Crystal record: Ta3W2Mo (Cmm2)

The starting structure is that of W (Im-3m), with 1/2 of the W replaced by Ta and 1/6 of the W replaced by Mo in one ordered arrangement.

How was it computed?
Structure relaxed by r2SCAN in our DFT code. Relaxed separately: the hybrid HSE06 (our DFT code).

Computing times, on virtual CPUs of a shared AMD EPYC server
Method | k-points | One run
r2SCAN (our DFT code) | 13×13×3 | 78 s on 1 CPU
r2SCAN+rVV10 (our DFT code) | 13×13×3 | 56 s on 1 CPU
TM (VASP) | 13×13×3 | not given
HSE06 (our DFT code) | 11×11×3 | 59 s on 4 CPUs
HISS (our DFT code) | 11×11×3 | 79 s on 4 CPUs
One run is the wall time to compute the 6-atom cell from scratch, at fixed geometry with those k-points, plus any analysis of its bands, orbitals and charges, which differs between methods.

The plasma energy is the unscreened one, from the bands' slopes on the Fermi surface, which was sampled on a fine grid of its own, and not on the k-mesh. It is not the plasmon's energy, which is shifted by transitions between bands. Among metals that have been measured, Drude fits to optical data mostly come within 10% of such values for simple and noble metals. They are up to about 40% lower for transition metals and their compounds, and lower still for strongly correlated ones. The mean over directions is a root mean square. Spin-orbit coupling can matter with Ta and W: in tests on metals with 5d elements, it lowered the plasma energy by 5% typically and 17% at most. The resistivity is only the part that phonons cause in a perfect, ordered crystal, by the Boltzmann equation with harmonic phonons and no thermal expansion. In tests, half of 74 compounds measured 1.1 to 2 times r2SCAN's value, or 1.2 to 2.1 times PBEsol's, in part from their defects. A quarter measured more, carbides often several times as much, and a few about a third less than was computed. Spin-orbit coupling is left out, and can matter with Ta or W: in tests with Ta, W, Re, Ir and Pt, leaving it out put the resistivity 4 to 36% low. The mean over directions is the inverse of the mean conductivity, and is near a polycrystal's value. HSE06 tends to make a metal's bands too wide and its moments too large, so a GGA is often nearer to measurement.

Where are the atoms?
The crystal is orthorhombic (Cmm2). Its primitive cell in extended XYZ format, in Å:
6
Lattice="1.6096 -2.3116 0 1.6096 2.3116 0 0 0 13.5366" pbc="T T T"
Mo 1.61 0 6.738
Ta 0 0 4.502
Ta 0 0 8.962
Ta 1.61 0 11.338
W 0 0 0.07
W 1.61 0 2.232

What is known of its stability?
At 0 K, r2SCAN finds no imaginary vibration in a supercell of 300 atoms.

What does the calculation predict?
Property | r2SCAN | HSE06
Formation energy (eV/atom) | −0.062 | −0.066
Volume per atom (Å³) | 16.79 | 16.73
Resistivity from phonons at 300 K (mean over directions), in μΩ cm | 9.8 | n/a
Drude plasma energy (mean over directions), in eV | 6.98 | n/a

It has no band gap in r2SCAN, and the states at the Fermi level are mainly Ta d and W d. It has none in HSE06 or HISS either.